Relaxed structures: Sc3SnCN

In Sc3SnCN, one N atom in 6 was replaced by O or S. All runs used one cell of 36 atoms, in which the atoms and the lattice relaxed.

Sc3SnCN (P-3m1), relaxed in r2SCAN:
{"group": "P-3m1", "cell": {"a": 3.296, "c": 20.255}, "sites": [["C", "2d", "1/3", "2/3", 0.5713], ["N", "2d", "1/3", "2/3", 0.9344], ["Sc", "1a", 0, 0, 0], ["Sc", "1b", 0, 0, 0.5], ["Sc", "2d", "1/3", "2/3", 0.1206], ["Sc", "2d", "1/3", "2/3", 0.3748], ["Sn", "2c", 0, 0, 0.2439]]}

Sc3SnCN (P-3m1), relaxed in PBEsol:
{"group": "P-3m1", "cell": {"a": 3.263, "c": 20.105}, "sites": [["C", "2d", "1/3", "2/3", 0.429], ["N", "2d", "1/3", "2/3", 0.0658], ["Sc", "1a", 0, 0, 0], ["Sc", "1b", 0, 0, 0.5], ["Sc", "2d", "1/3", "2/3", 0.626], ["Sc", "2d", "1/3", "2/3", 0.8796], ["Sn", "2c", 0, 0, 0.2442]]}

O substituting for N in Sc3SnCN (P-3m1), 1 in 6, relaxed in r2SCAN:
{"group": "P31m", "cell": {"a": 5.712, "c": 20.17}, "sites": [["C", "1a", 0, 0, 0.572], ["C", "2b", "1/3", "2/3", 0.5721], ["C", "3c", 0, 0.3333, 0.429], ["N", "2b", "1/3", "2/3", 0.9342], ["N", "3c", 0, 0.3327, 0.0644], ["O", "1a", 0, 0, 0.9344], ["Sc", "1a", 0, 0, 0.1198], ["Sc", "1a", 0, 0, 0.3748], ["Sc", "2b", "1/3", "2/3", 0.1204], ["Sc", "2b", "1/3", "2/3", 0.3748], ["Sc", "3c", 0, 0.3332, 0.6263], ["Sc", "3c", 0, 0.3374, 0.878], ["Sc", "3c", 0, 0.66, 0], ["Sc", "3c", 0, 0.6667, 0.5006], ["Sn", "3c", 0, 0.6667, 0.2435], ["Sn", "3c", 0, 0.667, 0.757]]}

O substituting for N in Sc3SnCN (P-3m1), 1 in 6, relaxed in PBEsol:
{"group": "P31m", "cell": {"a": 5.656, "c": 20.016}, "sites": [["C", "1a", 0, 0, 0.5717], ["C", "2b", "1/3", "2/3", 0.5718], ["C", "3c", 0, 0.3333, 0.4293], ["N", "2b", "1/3", "2/3", 0.9341], ["N", "3c", 0, 0.3327, 0.0646], ["O", "1a", 0, 0, 0.9341], ["Sc", "1a", 0, 0, 0.1198], ["Sc", "1a", 0, 0, 0.374], ["Sc", "2b", "1/3", "2/3", 0.1202], ["Sc", "2b", "1/3", "2/3", 0.374], ["Sc", "3c", 0, 0.3332, 0.627], ["Sc", "3c", 0, 0.3369, 0.8783], ["Sc", "3c", 0, 0.6607, 0], ["Sc", "3c", 0, 0.6667, 0.5005], ["Sn", "3c", 0, 0.6667, 0.2438], ["Sn", "3c", 0, 0.6668, 0.7567]]}

S substituting for N in Sc3SnCN (P-3m1), 1 in 6, relaxed in r2SCAN:
{"group": "P31m", "cell": {"a": 5.774, "c": 20.29}, "sites": [["C", "1a", 0, 0, 0.5707], ["C", "2b", "1/3", "2/3", 0.5707], ["C", "3c", 0, 0.3334, 0.4286], ["N", "2b", "1/3", "2/3", 0.935], ["N", "3c", 0, 0.3345, 0.0685], ["S", "1a", 0, 0, 0.9329], ["Sc", "1a", 0, 0, 0.1211], ["Sc", "1a", 0, 0, 0.3755], ["Sc", "2b", "1/3", "2/3", 0.1238], ["Sc", "2b", "1/3", "2/3", 0.3755], ["Sc", "3c", 0, 0.3335, 0.6237], ["Sc", "3c", 0, 0.3672, 0.8741], ["Sc", "3c", 0, 0.6454, 0.0034], ["Sc", "3c", 0, 0.6667, 0.4996], ["Sn", "3c", 0, 0.6685, 0.2452], ["Sn", "3c", 0, 0.6723, 0.7535]]}

S substituting for N in Sc3SnCN (P-3m1), 1 in 6, relaxed in PBEsol:
{"group": "P31m", "cell": {"a": 5.716, "c": 20.13}, "sites": [["C", "1a", 0, 0, 0.5704], ["C", "2b", "1/3", "2/3", 0.5704], ["C", "3c", 0, 0.3334, 0.4289], ["N", "2b", "1/3", "2/3", 0.9349], ["N", "3c", 0, 0.3341, 0.0686], ["S", "1a", 0, 0, 0.9327], ["Sc", "1a", 0, 0, 0.1211], ["Sc", "1a", 0, 0, 0.3747], ["Sc", "2b", "1/3", "2/3", 0.1235], ["Sc", "2b", "1/3", "2/3", 0.3747], ["Sc", "3c", 0, 0.3335, 0.6244], ["Sc", "3c", 0, 0.3667, 0.8744], ["Sc", "3c", 0, 0.6471, 0.0034], ["Sc", "3c", 0, 0.6667, 0.4996], ["Sn", "3c", 0, 0.6682, 0.2455], ["Sn", "3c", 0, 0.672, 0.7531]]}
